SbTaN2O (Fmmm)

SbTaN2O was modelled from LaTaN2O (C2/m) by replacing La by Sb.

Structure relaxed by PBEsol in the program Quantum ESPRESSO. Also run on that structure: the hybrid PBE0@PBE (GPAW) and SCAN (VASP). Relaxed separately: the machine-learned potential MACE-MPA-0.

Computing times, on virtual CPUs of a shared server
Method | k-points | One run
PBEsol (Quantum ESPRESSO) | 7×7×7 | 2.8 min on 8 CPUs
SCAN (VASP) | 7×7×7 | not given
PBE0@PBE (GPAW) | 4×4×4 | not given
MACE-MPA-0 | n/a | under 1 s on 1 CPU
One run is the wall time to compute the 10-atom cell from scratch, at fixed geometry with those k-points, plus any analysis of its bands, orbitals and charges, which differs between methods.

A machine-learned potential finds that this structure, once disturbed, distorts and gains at least 97 meV per atom. The PBE0@PBE k-mesh misses a band edge, which was reached by a step of 0.21 eV along the PBEsol bands. In SCAN, the conduction edge lies off the points of symmetry and was only roughly located, which at times puts the electron mass 10% or more off.

The crystal is orthorhombic (Fmmm). Its primitive cell in POSCAR format:
SbTaN2O
1.0
-4.0157 0 3.8527
4.0157 0 3.8527
0 4.1568 -3.8527
N O Sb Ta
4 2 2 2
Direct
0.25 0.75 0.5
0.3263 0.3263 0
0.75 0.25 0.5
0.6737 0.6737 0
0.8057 0.1943 0
0.1943 0.8057 0
0.2931 0.2931 0.5862
0.7069 0.7069 0.4138
0 0.5 0
0.5 0 0

Ta has 4 N at 2.08 to 2.09 and 2 O at 1.98 Å.

Property | Method and value
Band gap (eV) | PBEsol gives 0.29, PBE0@PBE gives 1.35, SCAN gives 0.35
Formation energy (eV/atom) | PBEsol gives −0.868, MACE-MPA-0 gives −0.806
Volume per atom (Å³) | PBEsol gives 12.86, MACE-MPA-0 gives 13.24
Harmonic-mean electron mass (m_e) | SCAN gives 0.197
Harmonic-mean hole mass (m_e) | SCAN gives 0.13

Local-orbital optB88-vdW in the program SIESTA disagrees on the formation energy, giving −1.088 eV/atom.

At 0 K, MACE-MPA-0 finds it unstable, with imaginary vibration at the zone centre (down to 197i cm⁻¹).